Sr2Au3Ag4 (Fmmm)

This crystal was derived from Sr2Pd3Ag4 (Fmmm) by replacing Pd by Au.

Method
The geometry is from PBEsol (our DFT code, 420 eV cutoff) under symmetry constraints. Values from the hybrid HSE06 (our DFT code) and the machine-learned potential MACE-MPA-0 follow a separate relaxation.

Computing times, on virtual CPUs of a shared AMD EPYC server
Method | k-points | One run
PBEsol (our DFT code) | 7×7×7 | 63 s on 1 CPU
r2SCAN (VASP) | 7×7×7 | not given
HSE12 (our DFT code) | 7×7×7 | 43 s on 12 CPUs
HSE06 (our DFT code) | 7×7×7 | 80 s on 12 CPUs
MACE-MPA-0 | n/a | under 1 s on 1 CPU
One run is the wall time to compute the 9-atom cell from scratch, at fixed geometry with those k-points, plus any analysis of its bands, orbitals and charges, which differs between methods.

A machine-learned potential finds that this structure, once disturbed, distorts and gains at least 18 meV per atom. HSE06 tends to make a metal's bands too wide and its moments too large, so a GGA is often nearer to measurement. The density of states is a broadened average over interpolated bands, and can be 20% or more from the value at the Fermi level itself.

Structure
The crystal is orthorhombic (Fmmm). Its primitive cell in JSON:
{"lattice_angstrom": [[0.0, 4.8146, 7.1198], [2.7484, 0.0, 7.1198], [2.7484, 4.8146, 0.0]], "species": ["Sr", "Sr", "Au", "Au", "Au", "Ag", "Ag", "Ag", "Ag"], "fractional": [[0.3683, 0.3683, 0.6317], [0.6317, 0.6317, 0.3683], [0.0, 0.0, 0.0], [0.0, 0.0, 0.5], [0.5, 0.5, 0.0], [0.3399, 0.0041, 0.9959], [0.6601, 0.9959, 0.0041], [0.0041, 0.3399, 0.6601], [0.9959, 0.6601, 0.3399]]}

Stability
At 0 K, PBEsol finds no imaginary vibration at the zone centre, though MACE-MPA-0 finds it unstable against strain.

Properties
Property | PBEsol | HSE06 | MACE-MPA-0
Formation energy (eV/atom) | −0.329 | −0.324 | −0.356
Volume per atom (Å³) | 20.94 | 22.19 | 22.44
Density of states at E_F (states/eV per atom) | 0.33 | 0.30 | n/a
Highest phonon at Γ (cm⁻¹) | 188 | n/a | 157

It has no band gap in PBEsol. It has none in HSE12 or HSE06 either.